Relaxed structures: W2MoSi6

A uniaxial stress strained W2MoSi6 along [010]. Positive strain is tensile. Indices refer to the conventional cell of the ordered crystal (Fmmm). On the tetragonal axes of the simpler crystal in which Mo and W aren't told apart, [010] is of the type <001>. The atoms and the rest of the lattice relaxed, so that the only stress is the imposed one.

W2MoSi6 (Fmmm), -0.8% uniaxial strain along [010], relaxed in PBE (VASP):
{"group": "Fmmm", "cell": {"a": 4.567, "b": 7.807, "c": 13.708}, "sites": [["Mo", "4a", 0, 0, 0], ["Si", "8h", 0, 0.1653, 0.5], ["Si", "16m", 0, 0.1654, 0.1664], ["W", "8i", 0, 0, 0.3337]]}

W2MoSi6 (Fmmm), +0.8% uniaxial strain along [010], relaxed in PBE (VASP):
{"group": "Fmmm", "cell": {"a": 4.554, "b": 7.933, "c": 13.671}, "sites": [["Mo", "4a", 0, 0, 0], ["Si", "8h", 0, 0.165, 0.5], ["Si", "16m", 0, 0.1652, 0.1664], ["W", "8i", 0, 0, 0.3337]]}

W2MoSi6 (Fmmm), +1.6% uniaxial strain along [010], relaxed in PBE (VASP):
{"group": "Fmmm", "cell": {"a": 4.548, "b": 7.995, "c": 13.653}, "sites": [["Mo", "4a", 0, 0, 0], ["Si", "8h", 0, 0.1648, 0.5], ["Si", "16m", 0, 0.1651, 0.1664], ["W", "8i", 0, 0, 0.3336]]}

W2MoSi6 (Fmmm), +1.6% uniaxial strain along [010], other dimensions held, relaxed in PBE (VASP):
{"group": "Fmmm", "cell": {"a": 4.561, "b": 7.995, "c": 13.69}, "sites": [["Mo", "4a", 0, 0, 0], ["Si", "8h", 0, 0.1647, 0.5], ["Si", "16m", 0, 0.165, 0.1664], ["W", "8i", 0, 0, 0.3337]]}
